Relaxed structures: NbIrCo

Hydrostatic pressure was applied to NbIrCo. The atoms and the lattice relaxed at each pressure.

NbIrCo (P63/mmc), relaxed in optB86b-vdW (VASP):
{"group": "P6_3/mmc", "cell": {"a": 4.252, "c": 5.354}, "sites": [["Co", "2d", "1/3", "2/3", 0.75], ["Ir", "2a", 0, 0, 0], ["Nb", "2c", "1/3", "2/3", 0.25]]}

NbIrCo (P63/mmc), relaxed in TM (VASP):
{"group": "P6_3/mmc", "cell": {"a": 4.228, "c": 5.313}, "sites": [["Co", "2d", "1/3", "2/3", 0.75], ["Ir", "2a", 0, 0, 0], ["Nb", "2c", "1/3", "2/3", 0.25]]}

NbIrCo (P63/mmc), relaxed in r2SCAN+SOC (our DFT code):
{"group": "P6_3/mmc", "cell": {"a": 4.235, "c": 5.338}, "sites": [["Co", "2d", "1/3", "2/3", 0.75], ["Ir", "2a", 0, 0, 0], ["Nb", "2c", "1/3", "2/3", 0.25]]}

NbIrCo (P63/mmc), at 4 GPa, relaxed in r2SCAN (our DFT code):
{"group": "P6_3/mmc", "cell": {"a": 4.213, "c": 5.318}, "sites": [["Co", "2d", "1/3", "2/3", 0.75], ["Ir", "2a", 0, 0, 0], ["Nb", "2c", "1/3", "2/3", 0.25]]}

NbIrCo (P63/mmc), at 4 GPa, relaxed in PBEsol (our DFT code):
{"group": "P6_3/mmc", "cell": {"a": 4.198, "c": 5.285}, "sites": [["Co", "2d", "1/3", "2/3", 0.75], ["Ir", "2a", 0, 0, 0], ["Nb", "2c", "1/3", "2/3", 0.25]]}

NbIrCo (P63/mmc), at 4 GPa, relaxed in optB86b-vdW (VASP):
{"group": "P6_3/mmc", "cell": {"a": 4.233, "c": 5.327}, "sites": [["Co", "2d", "1/3", "2/3", 0.75], ["Ir", "2a", 0, 0, 0], ["Nb", "2c", "1/3", "2/3", 0.25]]}

NbIrCo (P63/mmc), at 4 GPa, relaxed in TM (VASP):
{"group": "P6_3/mmc", "cell": {"a": 4.21, "c": 5.288}, "sites": [["Co", "2d", "1/3", "2/3", 0.75], ["Ir", "2a", 0, 0, 0], ["Nb", "2c", "1/3", "2/3", 0.25]]}

NbIrCo (P63/mmc), at 4 GPa, relaxed in r2SCAN+SOC (our DFT code):
{"group": "P6_3/mmc", "cell": {"a": 4.216, "c": 5.313}, "sites": [["Co", "2d", "1/3", "2/3", 0.75], ["Ir", "2a", 0, 0, 0], ["Nb", "2c", "1/3", "2/3", 0.25]]}

NbIrCo (P63/mmc), at 4 GPa, relaxed in HSE06 (our DFT code):
{"group": "P6_3/mmc", "cell": {"a": 4.181, "c": 5.315}, "sites": [["Co", "2d", "1/3", "2/3", 0.75], ["Ir", "2a", 0, 0, 0], ["Nb", "2c", "1/3", "2/3", 0.25]]}

NbIrCo (P63/mmc), at 4 GPa, relaxed in LDA (SIESTA):
{"group": "P6_3/mmc", "cell": {"a": 4.175, "c": 5.257}, "sites": [["Co", "2d", "1/3", "2/3", 0.75], ["Ir", "2a", 0, 0, 0], ["Nb", "2c", "1/3", "2/3", 0.25]]}

NbIrCo (P63/mmc), at 8 GPa, relaxed in r2SCAN (our DFT code):
{"group": "P6_3/mmc", "cell": {"a": 4.196, "c": 5.293}, "sites": [["Co", "2d", "1/3", "2/3", 0.75], ["Ir", "2a", 0, 0, 0], ["Nb", "2c", "1/3", "2/3", 0.25]]}

NbIrCo (P63/mmc), at 8 GPa, relaxed in PBEsol (our DFT code):
{"group": "P6_3/mmc", "cell": {"a": 4.181, "c": 5.261}, "sites": [["Co", "2d", "1/3", "2/3", 0.75], ["Ir", "2a", 0, 0, 0], ["Nb", "2c", "1/3", "2/3", 0.25]]}

NbIrCo (P63/mmc), at 8 GPa, relaxed in optB86b-vdW (VASP):
{"group": "P6_3/mmc", "cell": {"a": 4.215, "c": 5.302}, "sites": [["Co", "2d", "1/3", "2/3", 0.75], ["Ir", "2a", 0, 0, 0], ["Nb", "2c", "1/3", "2/3", 0.25]]}

NbIrCo (P63/mmc), at 8 GPa, relaxed in TM (VASP):
{"group": "P6_3/mmc", "cell": {"a": 4.193, "c": 5.265}, "sites": [["Co", "2d", "1/3", "2/3", 0.75], ["Ir", "2a", 0, 0, 0], ["Nb", "2c", "1/3", "2/3", 0.25]]}

NbIrCo (P63/mmc), at 8 GPa, relaxed in r2SCAN+SOC (our DFT code):
{"group": "P6_3/mmc", "cell": {"a": 4.198, "c": 5.288}, "sites": [["Co", "2d", "1/3", "2/3", 0.75], ["Ir", "2a", 0, 0, 0], ["Nb", "2c", "1/3", "2/3", 0.25]]}

NbIrCo (P63/mmc), at 8 GPa, relaxed in HSE06 (our DFT code):
{"group": "P6_3/mmc", "cell": {"a": 4.165, "c": 5.291}, "sites": [["Co", "2d", "1/3", "2/3", 0.75], ["Ir", "2a", 0, 0, 0], ["Nb", "2c", "1/3", "2/3", 0.25]]}

NbIrCo (P63/mmc), at 8 GPa, relaxed in LDA (SIESTA):
{"group": "P6_3/mmc", "cell": {"a": 4.16, "c": 5.235}, "sites": [["Co", "2d", "1/3", "2/3", 0.75], ["Ir", "2a", 0, 0, 0], ["Nb", "2c", "1/3", "2/3", 0.25]]}

NbIrCo (P63/mmc), at 12 GPa, relaxed in r2SCAN (our DFT code):
{"group": "P6_3/mmc", "cell": {"a": 4.179, "c": 5.27}, "sites": [["Co", "2d", "1/3", "2/3", 0.75], ["Ir", "2a", 0, 0, 0], ["Nb", "2c", "1/3", "2/3", 0.25]]}

NbIrCo (P63/mmc), at 12 GPa, relaxed in PBEsol (our DFT code):
{"group": "P6_3/mmc", "cell": {"a": 4.164, "c": 5.239}, "sites": [["Co", "2d", "1/3", "2/3", 0.75], ["Ir", "2a", 0, 0, 0], ["Nb", "2c", "1/3", "2/3", 0.25]]}

NbIrCo (P63/mmc), at 12 GPa, relaxed in optB86b-vdW (VASP):
{"group": "P6_3/mmc", "cell": {"a": 4.198, "c": 5.279}, "sites": [["Co", "2d", "1/3", "2/3", 0.75], ["Ir", "2a", 0, 0, 0], ["Nb", "2c", "1/3", "2/3", 0.25]]}

NbIrCo (P63/mmc), at 12 GPa, relaxed in TM (VASP):
{"group": "P6_3/mmc", "cell": {"a": 4.176, "c": 5.243}, "sites": [["Co", "2d", "1/3", "2/3", 0.75], ["Ir", "2a", 0, 0, 0], ["Nb", "2c", "1/3", "2/3", 0.25]]}

NbIrCo (P63/mmc), at 12 GPa, relaxed in r2SCAN+SOC (our DFT code):
{"group": "P6_3/mmc", "cell": {"a": 4.182, "c": 5.266}, "sites": [["Co", "2d", "1/3", "2/3", 0.75], ["Ir", "2a", 0, 0, 0], ["Nb", "2c", "1/3", "2/3", 0.25]]}

NbIrCo (P63/mmc), at 12 GPa, relaxed in HSE06 (our DFT code):
{"group": "P6_3/mmc", "cell": {"a": 4.149, "c": 5.268}, "sites": [["Co", "2d", "1/3", "2/3", 0.75], ["Ir", "2a", 0, 0, 0], ["Nb", "2c", "1/3", "2/3", 0.25]]}

NbIrCo (P63/mmc), at 12 GPa, relaxed in LDA (SIESTA):
{"group": "P6_3/mmc", "cell": {"a": 4.146, "c": 5.211}, "sites": [["Co", "2d", "1/3", "2/3", 0.75], ["Ir", "2a", 0, 0, 0], ["Nb", "2c", "1/3", "2/3", 0.25]]}
